Relaxed structures: Zn3STe2

In Zn3STe2, every Zn atom was replaced by Mg or Cd. Each began in the structure of Zn3STe2, and the atoms and the lattice relaxed within its symmetry.

Zn3STe2 (P3m1), relaxed in PBE (CP2K):
{"group": "P3m1", "cell": {"a": 4.225, "c": 10.322}, "sites": [["S", "1a", 0, 0, 0.4175], ["Te", "1b", "1/3", "2/3", 0.7382], ["Te", "1c", "2/3", "1/3", 0.0922], ["Zn", "1a", 0, 0, 0.1895], ["Zn", "1b", "1/3", "2/3", 0.4785], ["Zn", "1c", "2/3", "1/3", 0.8341]]}

Cd3STe2 (P3m1), relaxed in PBE (CP2K):
{"group": "P3m1", "cell": {"a": 4.543, "c": 11.144}, "sites": [["Cd", "1a", 0, 0, 0.1881], ["Cd", "1b", "1/3", "2/3", 0.4796], ["Cd", "1c", "2/3", "1/3", 0.8343], ["S", "1a", 0, 0, 0.4194], ["Te", "1b", "1/3", "2/3", 0.7378], ["Te", "1c", "2/3", "1/3", 0.0909]]}
